Nb2SiAs (P63/mmc)

This crystal was derived from Nb2CAs (P63/mmc) by replacing C by Si.

PBEsol: plane-wave DFT (VASP), gave the structure
PET-OMAD-S: machine-learned potential, relaxed for itself
PBE: plane-wave DFT (ABINIT), relaxed for itself

Computing times, on virtual CPUs of a shared server
Method | k-points | One run
PBEsol (VASP) | 11×11×3 | not given
PBE (ABINIT) | 11×11×3 | 2 min on 4 CPUs
rSCAN (VASP) | 11×11×3 | not given
PET-OMAD-S | n/a | under 1 s on 1 CPU
One run is the wall time to compute the 8-atom cell from scratch, at fixed geometry with those k-points, plus any analysis of its bands, orbitals and charges, which differs between methods.

The thermal expansion is from quasi-harmonic theory to first order, for the perfect crystal. Against 85 measured crystals, PBEsol's mean coefficient was typically 8% off in insulators and 12% in metals, mostly too low, and one time in ten a quarter off or more. The phonons were computed in supercells, with k-meshes of their own and a smearing of 0.3 eV. The heat capacity is that of harmonic phonons and any free electrons at the static lattice, with the work of expansion. Against 97 measured crystals, PBEsol's heat capacity was typically 1.5% off, and one time in ten 5% or more.

Formation energy (eV/atom): PBEsol gives −0.512, PET-OMAD-S gives −0.515, PBE gives −0.474
Volume per atom (Å³): PBEsol gives 17.13, PET-OMAD-S gives 17.19, PBE gives 17.66
Mean linear thermal expansion coefficient at 300 K (10⁻⁶/K): PBEsol gives 6.51
Heat capacity at constant pressure at 300 K (J/(K·mol of atoms)): PBEsol gives 22.6

It has no band gap in PBEsol, and the states at the Fermi level are mainly Nb d.

At 0 K, PBEsol finds no imaginary vibration at the zone centre, though PET-OMAD-S finds it unstable, with imaginary vibration in a supercell of 32 atoms (down to 73i cm⁻¹).

The crystal is hexagonal (P63/mmc). Its primitive cell in POSCAR format:
Nb2SiAs
1.0
3.6337 0 0
-1.8169 3.1469 0
0 0 11.9823
Si As Nb
2 2 4
Direct
0 0 0.5
0 0 0
0.6667 0.3333 0.25
0.3333 0.6667 0.75
0.3333 0.6667 0.3883
0.6667 0.3333 0.8883
0.6667 0.3333 0.6117
0.3333 0.6667 0.1117